Computed properties of BaLu2S3 (P-3m1)

This crystal was derived from BaLa2S3 (P-3m1) by replacing La by Lu.

How was it computed?
Structure relaxed by r2SCAN in a DFT program. Relaxed separately: the hybrid HSE06.

Computing times, on virtual CPUs of a shared Intel Xeon server
Method | k-points | One run
r2SCAN | 11×11×4 | 84 s on 1 CPU
r2SCAN+SOC | 11×11×4 | 3.2 min on 1 CPU
HSE06 | 9×9×3 | 75 s on 4 CPUs
One run is the wall time to compute the 6-atom cell from scratch, at fixed geometry with those k-points, plus any analysis of its bands, orbitals and charges, which differs between methods.

The formation energy's elemental references include the S8 molecule. The plasma energy is the unscreened one, from the bands' slopes on the Fermi surface, which was sampled on a fine grid of its own, and not on the k-mesh. It is not the plasmon's energy, which is shifted by transitions between bands. Among metals that have been measured, Drude fits to optical data mostly come within 10% of such values for simple and noble metals. They are up to about 40% lower for transition metals and their compounds, and lower still for strongly correlated ones. The mean over directions is a root mean square. The resistivity is only the part that phonons cause in a perfect, ordered crystal, by the Boltzmann equation with harmonic phonons and no thermal expansion. In tests, half of 74 compounds measured 1.1 to 2 times r2SCAN's value, or 1.2 to 2.1 times PBEsol's, in part from their defects. A quarter measured more, carbides often several times as much, and a few about a third less than was computed. The mean over directions is the inverse of the mean conductivity, and is near a polycrystal's value. HSE06 tends to make a metal's bands too wide and its moments too large, so a GGA is often nearer to measurement.

Where are the atoms?
The crystal is trigonal (P-3m1). Its primitive cell in fractional coordinates:
a, b, c = 3.928, 3.928, 10.245 Å; α, β, γ = 90°, 90°, 120°
S 0 0 0.5
S 0.3333 0.6667 0.7899
S 0.6667 0.3333 0.2101
Ba 0 0 0
Lu 0.3333 0.6667 0.3511
Lu 0.6667 0.3333 0.6489

What does the calculation predict?
Property | r2SCAN | HSE06
Formation energy (eV/atom) | −2.203 | −2.086
Volume per atom (Å³) | 22.82 | 22.88
Resistivity from phonons at 300 K (mean over directions), in μΩ cm | 24.6 | n/a
Drude plasma energy (mean over directions), in eV | 4.75 | n/a

It has no band gap in r2SCAN. It has none in HSE06 either.

What is known of its stability?
At 0 K, r2SCAN finds no imaginary vibration in a supercell of 192 atoms.